Relaxed structures: RhAl

Biaxial strain was applied to RhAl in the (111) plane. Positive strain is tensile. The atoms and the rest of the lattice relaxed, so that the only stress is the imposed one.

RhAl (Pm-3m), relaxed in optPBE-vdW (VASP):
{"group": "Pm-3m", "cell": {"a": 3.007}, "sites": [["Al", "1b", 0.5, 0.5, 0.5], ["Rh", "1a", 0, 0, 0]]}

RhAl (Pm-3m), -2% biaxial strain in the (111) plane, relaxed in r2SCAN (our DFT code):
{"group": "R-3m", "cell": {"a": 4.127, "c": 5.239}, "sites": [["Al", "3b", 0, 0, 0.5], ["Rh", "3a", 0, 0, 0]]}

RhAl (Pm-3m), -2% biaxial strain in the (111) plane, relaxed in PBEsol (our DFT code):
{"group": "R-3m", "cell": {"a": 4.119, "c": 5.23}, "sites": [["Al", "3b", 0, 0, 0.5], ["Rh", "3a", 0, 0, 0]]}

RhAl (Pm-3m), -2% biaxial strain in the (111) plane, relaxed in LDA (VASP):
{"group": "R-3m", "cell": {"a": 4.096, "c": 5.202}, "sites": [["Al", "3b", 0, 0, 0.5], ["Rh", "3a", 0, 0, 0]]}

RhAl (Pm-3m), -2% biaxial strain in the (111) plane, relaxed in optPBE-vdW (VASP):
{"group": "R-3m", "cell": {"a": 4.168, "c": 5.297}, "sites": [["Al", "3b", 0, 0, 0.5], ["Rh", "3a", 0, 0, 0]]}

RhAl (Pm-3m), -2% biaxial strain in the (111) plane, relaxed in SCAN (VASP):
{"group": "R-3m", "cell": {"a": 4.102, "c": 5.205}, "sites": [["Al", "3b", 0, 0, 0.5], ["Rh", "3a", 0, 0, 0]]}

RhAl (Pm-3m), -2% biaxial strain in the (111) plane, relaxed in HSE06 (our DFT code):
{"group": "R-3m", "cell": {"a": 4.114, "c": 5.225}, "sites": [["Al", "3b", 0, 0, 0.5], ["Rh", "3a", 0, 0, 0]]}

RhAl (Pm-3m), -1% biaxial strain in the (111) plane, relaxed in r2SCAN (our DFT code):
{"group": "R-3m", "cell": {"a": 4.169, "c": 5.196}, "sites": [["Al", "3b", 0, 0, 0.5], ["Rh", "3a", 0, 0, 0]]}

RhAl (Pm-3m), -1% biaxial strain in the (111) plane, relaxed in PBEsol (our DFT code):
{"group": "R-3m", "cell": {"a": 4.161, "c": 5.186}, "sites": [["Al", "3b", 0, 0, 0.5], ["Rh", "3a", 0, 0, 0]]}

RhAl (Pm-3m), -1% biaxial strain in the (111) plane, relaxed in LDA (VASP):
{"group": "R-3m", "cell": {"a": 4.138, "c": 5.158}, "sites": [["Al", "3b", 0, 0, 0.5], ["Rh", "3a", 0, 0, 0]]}

RhAl (Pm-3m), -1% biaxial strain in the (111) plane, relaxed in optPBE-vdW (VASP):
{"group": "R-3m", "cell": {"a": 4.21, "c": 5.251}, "sites": [["Al", "3b", 0, 0, 0.5], ["Rh", "3a", 0, 0, 0]]}

RhAl (Pm-3m), -1% biaxial strain in the (111) plane, relaxed in SCAN (VASP):
{"group": "R-3m", "cell": {"a": 4.143, "c": 5.163}, "sites": [["Al", "3b", 0, 0, 0.5], ["Rh", "3a", 0, 0, 0]]}

RhAl (Pm-3m), -1% biaxial strain in the (111) plane, relaxed in HSE06 (our DFT code):
{"group": "R-3m", "cell": {"a": 4.156, "c": 5.182}, "sites": [["Al", "3b", 0, 0, 0.5], ["Rh", "3a", 0, 0, 0]]}

RhAl (Pm-3m), +1% biaxial strain in the (111) plane, relaxed in r2SCAN (our DFT code):
{"group": "R-3m", "cell": {"a": 4.253, "c": 5.122}, "sites": [["Al", "3b", 0, 0, 0.5], ["Rh", "3a", 0, 0, 0]]}

RhAl (Pm-3m), +1% biaxial strain in the (111) plane, relaxed in PBEsol (our DFT code):
{"group": "R-3m", "cell": {"a": 4.245, "c": 5.112}, "sites": [["Al", "3b", 0, 0, 0.5], ["Rh", "3a", 0, 0, 0]]}

RhAl (Pm-3m), +1% biaxial strain in the (111) plane, relaxed in LDA (VASP):
{"group": "R-3m", "cell": {"a": 4.221, "c": 5.082}, "sites": [["Al", "3b", 0, 0, 0.5], ["Rh", "3a", 0, 0, 0]]}

RhAl (Pm-3m), +1% biaxial strain in the (111) plane, relaxed in optPBE-vdW (VASP):
{"group": "R-3m", "cell": {"a": 4.295, "c": 5.17}, "sites": [["Al", "3b", 0, 0, 0.5], ["Rh", "3a", 0, 0, 0]]}

RhAl (Pm-3m), +1% biaxial strain in the (111) plane, relaxed in SCAN (VASP):
{"group": "R-3m", "cell": {"a": 4.227, "c": 5.092}, "sites": [["Al", "3b", 0, 0, 0.5], ["Rh", "3a", 0, 0, 0]]}

RhAl (Pm-3m), +1% biaxial strain in the (111) plane, relaxed in HSE06 (our DFT code):
{"group": "R-3m", "cell": {"a": 4.24, "c": 5.106}, "sites": [["Al", "3b", 0, 0, 0.5], ["Rh", "3a", 0, 0, 0]]}

RhAl (Pm-3m), +2% biaxial strain in the (111) plane, relaxed in r2SCAN (our DFT code):
{"group": "R-3m", "cell": {"a": 4.295, "c": 5.091}, "sites": [["Al", "3b", 0, 0, 0.5], ["Rh", "3a", 0, 0, 0]]}

RhAl (Pm-3m), +2% biaxial strain in the (111) plane, relaxed in PBEsol (our DFT code):
{"group": "R-3m", "cell": {"a": 4.287, "c": 5.081}, "sites": [["Al", "3b", 0, 0, 0.5], ["Rh", "3a", 0, 0, 0]]}

RhAl (Pm-3m), +2% biaxial strain in the (111) plane, relaxed in LDA (VASP):
{"group": "R-3m", "cell": {"a": 4.263, "c": 5.05}, "sites": [["Al", "3b", 0, 0, 0.5], ["Rh", "3a", 0, 0, 0]]}

RhAl (Pm-3m), +2% biaxial strain in the (111) plane, relaxed in optPBE-vdW (VASP):
{"group": "R-3m", "cell": {"a": 4.338, "c": 5.137}, "sites": [["Al", "3b", 0, 0, 0.5], ["Rh", "3a", 0, 0, 0]]}

RhAl (Pm-3m), +2% biaxial strain in the (111) plane, relaxed in SCAN (VASP):
{"group": "R-3m", "cell": {"a": 4.269, "c": 5.061}, "sites": [["Al", "3b", 0, 0, 0.5], ["Rh", "3a", 0, 0, 0]]}

RhAl (Pm-3m), +2% biaxial strain in the (111) plane, relaxed in HSE06 (our DFT code):
{"group": "R-3m", "cell": {"a": 4.282, "c": 5.075}, "sites": [["Al", "3b", 0, 0, 0.5], ["Rh", "3a", 0, 0, 0]]}

RhAl (Pm-3m), +2% biaxial strain in the (111) plane, other dimensions held, relaxed in r2SCAN (our DFT code):
{"group": "R-3m", "cell": {"a": 4.295, "c": 5.158}, "sites": [["Al", "3b", 0, 0, 0.5], ["Rh", "3a", 0, 0, 0]]}

RhAl (Pm-3m), +2% biaxial strain in the (111) plane, other dimensions held, relaxed in PBEsol (our DFT code):
{"group": "R-3m", "cell": {"a": 4.287, "c": 5.148}, "sites": [["Al", "3b", 0, 0, 0.5], ["Rh", "3a", 0, 0, 0]]}

RhAl (Pm-3m), +2% biaxial strain in the (111) plane, other dimensions held, relaxed in LDA (VASP):
{"group": "R-3m", "cell": {"a": 4.263, "c": 5.119}, "sites": [["Al", "3b", 0, 0, 0.5], ["Rh", "3a", 0, 0, 0]]}

RhAl (Pm-3m), +2% biaxial strain in the (111) plane, other dimensions held, relaxed in optPBE-vdW (VASP):
{"group": "R-3m", "cell": {"a": 4.338, "c": 5.208}, "sites": [["Al", "3b", 0, 0, 0.5], ["Rh", "3a", 0, 0, 0]]}

RhAl (Pm-3m), +2% biaxial strain in the (111) plane, other dimensions held, relaxed in SCAN (VASP):
{"group": "R-3m", "cell": {"a": 4.269, "c": 5.126}, "sites": [["Al", "3b", 0, 0, 0.5], ["Rh", "3a", 0, 0, 0]]}

RhAl (Pm-3m), +2% biaxial strain in the (111) plane, other dimensions held, relaxed in HSE06 (our DFT code):
{"group": "R-3m", "cell": {"a": 4.282, "c": 5.141}, "sites": [["Al", "3b", 0, 0, 0.5], ["Rh", "3a", 0, 0, 0]]}
